Hexagonal Cr4ZnSnC2 from first principles

Cr4ZnSnC2 was derived from Cr4ZnGeC2 (P-6m2; itself made from Cr2AlC by substitution) by replacing Ge by Sn.

PBEsol: plane-wave DFT (VASP), gave the structure
SevenNet-l3i5: machine-learned potential, relaxed for itself

Computing times, on virtual CPUs of a shared server
Method | k-points | One run
PBEsol (VASP) | 14×14×3 | 3.4 min on 4 CPUs
SevenNet-l3i5 | n/a | under 1 s on 1 CPU
One run is the wall time to compute the 8-atom cell from scratch, at fixed geometry with those k-points, plus any analysis of its bands, orbitals and charges, which differs between methods.

The density of states is a broadened average over interpolated bands, and can be 20% or more from the value at the Fermi level itself. The formation energy's elemental references include diamond-cubic C. The spins were started parallel, and another order may lie lower.

Property | PBEsol | SevenNet-l3i5
Formation energy (eV/atom) | −0.015 | −0.100
Spin moment per atom (μB) | 0.16 | n/a
Volume per atom (Å³) | 11.58 | 12.02
Bulk modulus (GPa) | n/a | 156
Density of states at E_F (states/eV per atom) | 0.94 | n/a

It has no band gap in PBEsol, and the states at the Fermi level are mainly Cr d.

At 0 K, SevenNet-l3i5 finds no imaginary vibration in a supercell of 32 atoms.

The crystal is hexagonal, P-6m2 (No. 187), with a = 2.926 Å, c = 12.488 Å. Its sites are C 2g (0, 0, 0.2573); Cr 2h (1/3, 2/3, 0.1769), 2i (2/3, 1/3, 0.3362); Zn 1d (1/3, 2/3, 1/2); Sn 1e (2/3, 1/3, 0).